Relaxed structures: YbHg

In YbHg, one Yb atom in 16 was replaced by Sc, Ti or Lu. All runs used one cell of 32 atoms, in which the atoms and the lattice relaxed.

YbHg (Pm-3m), relaxed in PBEsol:
{"group": "Pm-3m", "cell": {"a": 3.664}, "sites": [["Hg", "1b", 0.5, 0.5, 0.5], ["Yb", "1a", 0, 0, 0]]}

Sc substituting for Yb in YbHg (Pm-3m), 1 in 16, relaxed in PBEsol:
{"group": "Fm-3m", "cell": {"a": 14.605}, "sites": [["Hg", "32f", 0.1217, 0.1217, 0.1217], ["Hg", "32f", 0.1251, 0.1251, 0.3749], ["Sc", "4a", 0, 0, 0], ["Yb", "4b", 0, 0, 0.5], ["Yb", "8c", 0.25, 0.25, 0.25], ["Yb", "24d", 0, 0.25, 0.25], ["Yb", "24e", 0, 0, 0.2503]]}

Sc substituting for Yb in YbHg (Pm-3m), 1 in 16, relaxed in r2SCAN:
{"group": "Fm-3m", "cell": {"a": 14.747}, "sites": [["Hg", "32f", 0.1217, 0.1217, 0.1217], ["Hg", "32f", 0.125, 0.125, 0.375], ["Sc", "4a", 0, 0, 0], ["Yb", "4b", 0, 0, 0.5], ["Yb", "8c", 0.25, 0.25, 0.25], ["Yb", "24d", 0, 0.25, 0.25], ["Yb", "24e", 0, 0, 0.25]]}

Ti substituting for Yb in YbHg (Pm-3m), 1 in 16, spin-polarized, relaxed in PBEsol:
{"group": "Fm-3m", "cell": {"a": 14.567}, "sites": [["Hg", "32f", 0.1198, 0.1198, 0.1198], ["Hg", "32f", 0.125, 0.125, 0.375], ["Ti", "4a", 0, 0, 0], ["Yb", "4b", 0, 0, 0.5], ["Yb", "8c", 0.25, 0.25, 0.25], ["Yb", "24d", 0, 0.25, 0.25], ["Yb", "24e", 0, 0, 0.25]]}

Lu substituting for Yb in YbHg (Pm-3m), 1 in 16, relaxed in PBEsol:
{"group": "Fm-3m", "cell": {"a": 14.635}, "sites": [["Hg", "32f", 0.1234, 0.1234, 0.1234], ["Hg", "32f", 0.125, 0.125, 0.375], ["Lu", "4a", 0, 0, 0], ["Yb", "4b", 0, 0, 0.5], ["Yb", "8c", 0.25, 0.25, 0.25], ["Yb", "24d", 0, 0.25, 0.25], ["Yb", "24e", 0, 0, 0.2504]]}

Lu substituting for Yb in YbHg (Pm-3m), 1 in 16, relaxed in r2SCAN:
{"group": "Fm-3m", "cell": {"a": 14.776}, "sites": [["Hg", "32f", 0.1233, 0.1233, 0.1233], ["Hg", "32f", 0.1249, 0.1249, 0.3751], ["Lu", "4a", 0, 0, 0], ["Yb", "4b", 0, 0, 0.5], ["Yb", "8c", 0.25, 0.25, 0.25], ["Yb", "24d", 0, 0.25, 0.25], ["Yb", "24e", 0, 0, 0.2503]]}
